CmCd3O4 (Pm-3m)

CmCd3O4 was derived from CmO (Fm-3m) by replacing 75% of the Cm by Cd in an ordered pattern.

How was it computed?
Structure relaxed by PBEsol in our DFT code. Relaxed separately: r2SCAN (VASP).

Computing times, on virtual CPUs of a shared AMD EPYC server
Method | k-points | One run
PBEsol (our DFT code) | 7×7×7 | 31 s on 1 CPU
r2SCAN (VASP) | 7×7×7 | not given
HSEsol (our DFT code) | 6×6×6 | 75 s on 8 CPUs
HSE06 (our DFT code) | 6×6×6 | 73 s on 8 CPUs
One run is the wall time to compute the 8-atom cell from scratch, at fixed geometry with those k-points, plus any analysis of its bands, orbitals and charges, which differs between methods.

PBEsol often misses the gap of magnetic compounds like this one. The formation energy's elemental references include fcc Cm. A false metallic state tends to favour parallel spins. Real UO2, for one, is an antiferromagnet, and NpO2 and PuO2 have no ordered moment. Spin-orbit coupling is strong in a 5f shell, and a method leaves it out unless its name or settings say otherwise. PBEsol: Without a Hubbard U, the 5f levels lie too near the Fermi level, and PBEsol's volumes for magnetic 5f compounds are typically 4 to 5% below the measured ones. r2SCAN: A partly filled 5f shell can settle in one of several states, which need not be the lowest, nor the same in every cell. Bulk CmCd3O4 was computed with parallel spins. At its relaxed geometry under PBEsol, the lower of two antiparallel starts ends within 15 meV per magnetic atom, so the true order is left open.

What does the calculation predict?
Formation energy (eV/atom): PBEsol gives −1.536, r2SCAN gives −1.733
Spin moment per atom (μB): PBEsol gives 0.87, r2SCAN gives 0.88
Volume per atom (Å³): PBEsol gives 14.01, r2SCAN gives 14.38
Bulk modulus (GPa): PBEsol gives 137

What is known of its stability?
At 0 K, PBEsol finds no imaginary vibration at the zone centre. Its PBEsol energy of mixing from CmO and CdO in the Fm-3m structure is −61 meV/atom.

Where are the atoms?
The crystal is cubic (Pm-3m). Its primitive cell in POSCAR format:
CmCd3O4
1.0
0 4.8214 0
0 0 4.8214
4.8214 0 0
O Cd Cm
4 3 1
Direct
0.5 0.5 0.5
0.5 0 0
0 0.5 0
0 0 0.5
0 0 0
0 0.5 0.5
0.5 0 0.5
0.5 0.5 0